Computed properties of MnNi7 (P4/mmm)

MnNi7 was built from MnPt7 (Fm-3m) by replacing Pt by Ni.

PBEsol: plane-wave DFT (VASP), gave the structure
MACE-MPA-0: machine-learned potential, relaxed for itself
r2SCAN: meta-GGA DFT (VASP), at the PBEsol geometry

Computing times, on virtual CPUs of a shared Intel Xeon server
Method | k-points | One run
PBEsol (VASP) | 5×5×4 | not given
r2SCAN (VASP) | 5×5×4 | not given
MACE-MPA-0 | n/a | under 1 s on 1 CPU
PBEsol+DMFT (w2dynamics) | 10×10×10 | 19 min on 8 CPUs
One run is the wall time to compute the 16-atom cell from scratch, at fixed geometry with those k-points, plus any analysis of its bands, orbitals and charges, which differs between methods. DMFT's k-points and times are for primitive cells, which can have fewer atoms, and one run covers its bands and all the iterations of its loop.

To within 0.02 Å, the relaxed crystal has the higher symmetry Fm-3m. In a test of crystals so near a higher symmetry, about one in twenty had stopped over 1 meV per atom short of its minimum. The formation energy's elemental references include antiferromagnetic fcc Mn. The density of states is a broadened average over interpolated bands, and can be 20% or more from the value at the Fermi level itself. The spins were started antiparallel, and another order may lie lower.

The crystal is tetragonal (P4/mmm). Its primitive cell in POSCAR format:
MnNi7
1.0
0 4.9258 0
0 0 4.9258
6.9814 0 0
Mn Ni
2 14
Direct
0 0 0
0.5 0.5 0.5
0 0 0.5
0.5 0 0
0.75 0.75 0.2496
0.5 0 0.5
0.25 0.25 0.2496
0.75 0.25 0.2496
0.25 0.75 0.2496
0.5 0.5 0
0 0.5 0.5
0.25 0.25 0.7504
0 0.5 0
0.75 0.75 0.7504
0.25 0.75 0.7504
0.75 0.25 0.7504

Formation energy (eV/atom): PBEsol gives −0.007, MACE-MPA-0 gives −0.052
Spin moment per atom (μB): PBEsol gives 0.36, r2SCAN gives 0.51
Volume per atom (Å³): PBEsol gives 10.59, MACE-MPA-0 gives 11.16
Bulk modulus (GPa): MACE-MPA-0 gives 198
Density of states within 0.4 eV of E_F (states/eV per atom): PBEsol gives 1.54, r2SCAN gives 1.06

It has no band gap in PBEsol, and the states at the Fermi level are mainly Ni d. Dynamical mean-field theory (PBEsol+DMFT in w2dynamics; U = 6 eV and J = 0.76 eV on Mn d; U = 8.5 eV and J = 0.93 eV on Ni d) describes the paramagnet at 600 K. Such results depend on U and J. The paramagnet is a metal whose carriers scatter off the localised d electrons of Mn, so no mass enhancement is given. It has unscreened d moments of up to 3.5 μB.

At 0 K, MACE-MPA-0 finds no imaginary vibration in a supercell of 64 atoms.